Relaxed structures: FeAl3

In FeAl3, one Fe atom in 8 was replaced by Ru or Os. All runs used one cell of 32 atoms, in which the atoms and the lattice relaxed.

FeAl3 (P42/mnm), relaxed in mBEEF (VASP):
{"group": "P4_2/mnm", "cell": {"a": 6.216, "c": 6.224}, "sites": [["Al", "4c", 0, 0.5, 0], ["Al", "8j", 0.1552, 0.8448, 0.2378], ["Fe", "4f", 0.154, 0.154, 0]]}

FeAl3 (P42/mnm), relaxed in MS2 (VASP):
{"group": "P4_2/mnm", "cell": {"a": 6.235, "c": 6.256}, "sites": [["Al", "4c", 0, 0.5, 0], ["Al", "8j", 0.1552, 0.8448, 0.2381], ["Fe", "4f", 0.1538, 0.1538, 0]]}

Ru substituting for Fe in FeAl3 (P42/mnm), 1 in 8, relaxed in HSE06 (VASP):
{"group": "Imm2", "cell": {"a": 8.818, "b": 12.604, "c": 8.831}, "sites": [["Al", "4c", 0.2433, 0.5, 0.7493], ["Al", "4c", 0.2492, 0, 0.7466], ["Al", "4d", 0, 0.1333, 0.3535], ["Al", "4d", 0, 0.1335, 0.6579], ["Al", "4d", 0, 0.3674, 0.6567], ["Al", "4d", 0, 0.3696, 0.3471], ["Al", "8e", 0.1549, 0.3809, 0.0005], ["Al", "8e", 0.1574, 0.1202, 0.9938], ["Al", "8e", 0.2468, 0.2482, 0.2492], ["Fe", "2a", 0, 0, 0.8413], ["Fe", "2b", 0, 0.5, 0.1553], ["Fe", "2b", 0, 0.5, 0.8462], ["Fe", "8e", 0.1552, 0.2503, 0.5012], ["Ru", "2a", 0, 0, 0.1559]]}

Ru substituting for Fe in FeAl3 (P42/mnm), 1 in 8, relaxed in PBEsol (VASP):
{"group": "Imm2", "cell": {"a": 8.864, "b": 12.615, "c": 8.863}, "sites": [["Al", "4c", 0.2433, 0.5, 0.749], ["Al", "4c", 0.2492, 0, 0.7467], ["Al", "4d", 0, 0.1326, 0.3524], ["Al", "4d", 0, 0.1334, 0.6592], ["Al", "4d", 0, 0.3676, 0.6579], ["Al", "4d", 0, 0.3699, 0.3461], ["Al", "8e", 0.1558, 0.3806, 0.0003], ["Al", "8e", 0.1582, 0.1203, 0.994], ["Al", "8e", 0.2465, 0.2481, 0.2491], ["Fe", "2a", 0, 0, 0.8426], ["Fe", "2b", 0, 0.5, 0.1542], ["Fe", "2b", 0, 0.5, 0.8474], ["Fe", "8e", 0.1542, 0.2503, 0.5012], ["Ru", "2a", 0, 0, 0.1548]]}

Ru substituting for Fe in FeAl3 (P42/mnm), 1 in 8, relaxed in r2SCAN (VASP):
{"group": "Imm2", "cell": {"a": 8.863, "b": 12.587, "c": 8.867}, "sites": [["Al", "4c", 0.2432, 0.5, 0.7491], ["Al", "4c", 0.2493, 0, 0.7467], ["Al", "4d", 0, 0.1334, 0.3524], ["Al", "4d", 0, 0.1337, 0.659], ["Al", "4d", 0, 0.3674, 0.6577], ["Al", "4d", 0, 0.3693, 0.3458], ["Al", "8e", 0.1559, 0.3811, 0.0005], ["Al", "8e", 0.1583, 0.1199, 0.9938], ["Al", "8e", 0.247, 0.248, 0.2493], ["Fe", "2a", 0, 0, 0.842], ["Fe", "2b", 0, 0.5, 0.1547], ["Fe", "2b", 0, 0.5, 0.8469], ["Fe", "8e", 0.1546, 0.2504, 0.5012], ["Ru", "2a", 0, 0, 0.1555]]}

Ru substituting for Fe in FeAl3 (P42/mnm), 1 in 8, relaxed in mBEEF (VASP):
{"group": "Imm2", "cell": {"a": 8.836, "b": 12.515, "c": 8.844}, "sites": [["Al", "4c", 0.2433, 0.5, 0.2505], ["Al", "4c", 0.2491, 0, 0.2535], ["Al", "4d", 0, 0.1331, 0.6473], ["Al", "4d", 0, 0.1334, 0.3418], ["Al", "4d", 0, 0.3675, 0.3425], ["Al", "4d", 0, 0.37, 0.653], ["Al", "8e", 0.1553, 0.3807, 0.9993], ["Al", "8e", 0.1578, 0.1202, 0.0065], ["Al", "8e", 0.2466, 0.2481, 0.7509], ["Fe", "2a", 0, 0, 0.1574], ["Fe", "2b", 0, 0.5, 0.1522], ["Fe", "2b", 0, 0.5, 0.8458], ["Fe", "8e", 0.154, 0.2504, 0.4988], ["Ru", "2a", 0, 0, 0.8454]]}

Ru substituting for Fe in FeAl3 (P42/mnm), 1 in 8, relaxed in MS2 (VASP):
{"group": "Imm2", "cell": {"a": 8.864, "b": 12.579, "c": 8.872}, "sites": [["Al", "4c", 0.2433, 0.5, 0.7493], ["Al", "4c", 0.249, 0, 0.7462], ["Al", "4d", 0, 0.1327, 0.3532], ["Al", "4d", 0, 0.1334, 0.6585], ["Al", "4d", 0, 0.3676, 0.6577], ["Al", "4d", 0, 0.3703, 0.3473], ["Al", "8e", 0.1552, 0.3805, 0.0006], ["Al", "8e", 0.1577, 0.1205, 0.9932], ["Al", "8e", 0.246, 0.248, 0.249], ["Fe", "2a", 0, 0, 0.8428], ["Fe", "2b", 0, 0.5, 0.1541], ["Fe", "2b", 0, 0.5, 0.8481], ["Fe", "8e", 0.1538, 0.2504, 0.5013], ["Ru", "2a", 0, 0, 0.1545]]}

Os substituting for Fe in FeAl3 (P42/mnm), 1 in 8, relaxed in HSE06 (VASP):
{"group": "Imm2", "cell": {"a": 8.824, "b": 12.631, "c": 8.837}, "sites": [["Al", "4c", 0.2418, 0.5, 0.2506], ["Al", "4c", 0.249, 0, 0.254], ["Al", "4d", 0, 0.1337, 0.3418], ["Al", "4d", 0, 0.1341, 0.6453], ["Al", "4d", 0, 0.3671, 0.3431], ["Al", "4d", 0, 0.3698, 0.6526], ["Al", "8e", 0.155, 0.3809, 0.9993], ["Al", "8e", 0.158, 0.1205, 0.0071], ["Al", "8e", 0.2467, 0.2483, 0.7507], ["Fe", "2a", 0, 0, 0.1596], ["Fe", "2b", 0, 0.5, 0.1535], ["Fe", "2b", 0, 0.5, 0.8447], ["Fe", "8e", 0.1553, 0.2504, 0.4986], ["Os", "2a", 0, 0, 0.8441]]}

Os substituting for Fe in FeAl3 (P42/mnm), 1 in 8, relaxed in PBEsol (VASP):
{"group": "Imm2", "cell": {"a": 8.869, "b": 12.649, "c": 8.866}, "sites": [["Al", "4c", 0.2419, 0.5, 0.2509], ["Al", "4c", 0.249, 0, 0.2539], ["Al", "4d", 0, 0.1335, 0.6465], ["Al", "4d", 0, 0.1336, 0.3405], ["Al", "4d", 0, 0.3673, 0.3418], ["Al", "4d", 0, 0.3699, 0.6538], ["Al", "8e", 0.1559, 0.3806, 0.9995], ["Al", "8e", 0.1588, 0.1206, 0.0068], ["Al", "8e", 0.2465, 0.2483, 0.7508], ["Fe", "2a", 0, 0, 0.1583], ["Fe", "2b", 0, 0.5, 0.1525], ["Fe", "2b", 0, 0.5, 0.8456], ["Fe", "8e", 0.1543, 0.2504, 0.4987], ["Os", "2a", 0, 0, 0.8452]]}

Os substituting for Fe in FeAl3 (P42/mnm), 1 in 8, relaxed in r2SCAN (VASP):
{"group": "Imm2", "cell": {"a": 8.867, "b": 12.617, "c": 8.871}, "sites": [["Al", "4c", 0.242, 0.5, 0.7492], ["Al", "4c", 0.2491, 0, 0.7462], ["Al", "4d", 0, 0.1338, 0.659], ["Al", "4d", 0, 0.1343, 0.3532], ["Al", "4d", 0, 0.3671, 0.6579], ["Al", "4d", 0, 0.3694, 0.346], ["Al", "8e", 0.1559, 0.381, 0.0007], ["Al", "8e", 0.1589, 0.1201, 0.9931], ["Al", "8e", 0.2472, 0.2486, 0.2495], ["Fe", "2a", 0, 0, 0.841], ["Fe", "2b", 0, 0.5, 0.1548], ["Fe", "2b", 0, 0.5, 0.847], ["Fe", "8e", 0.1548, 0.2505, 0.5013], ["Os", "2a", 0, 0, 0.1555]]}

Os substituting for Fe in FeAl3 (P42/mnm), 1 in 8, relaxed in mBEEF (VASP):
{"group": "Imm2", "cell": {"a": 8.838, "b": 12.546, "c": 8.844}, "sites": [["Al", "4c", 0.2426, 0.5, 0.7498], ["Al", "4c", 0.2489, 0, 0.7461], ["Al", "4d", 0, 0.1334, 0.6582], ["Al", "4d", 0, 0.1341, 0.3529], ["Al", "4d", 0, 0.3673, 0.6576], ["Al", "4d", 0, 0.37, 0.3471], ["Al", "8e", 0.1553, 0.3807, 0.0009], ["Al", "8e", 0.1585, 0.1204, 0.9931], ["Al", "8e", 0.2469, 0.2485, 0.2493], ["Fe", "2a", 0, 0, 0.8419], ["Fe", "2b", 0, 0.5, 0.1543], ["Fe", "2b", 0, 0.5, 0.8479], ["Fe", "8e", 0.1541, 0.2504, 0.5013], ["Os", "2a", 0, 0, 0.1544]]}

Os substituting for Fe in FeAl3 (P42/mnm), 1 in 8, relaxed in MS2 (VASP):
{"group": "Imm2", "cell": {"a": 8.866, "b": 12.608, "c": 8.873}, "sites": [["Al", "4c", 0.2424, 0.5, 0.7496], ["Al", "4c", 0.2488, 0, 0.7457], ["Al", "4d", 0, 0.1335, 0.6585], ["Al", "4d", 0, 0.1336, 0.3536], ["Al", "4d", 0, 0.3673, 0.6579], ["Al", "4d", 0, 0.3704, 0.3475], ["Al", "8e", 0.1552, 0.3805, 0.0008], ["Al", "8e", 0.1584, 0.1207, 0.9926], ["Al", "8e", 0.2463, 0.2483, 0.2491], ["Fe", "2a", 0, 0, 0.8421], ["Fe", "2b", 0, 0.5, 0.1542], ["Fe", "2b", 0, 0.5, 0.8482], ["Fe", "8e", 0.1539, 0.2504, 0.5014], ["Os", "2a", 0, 0, 0.1544]]}
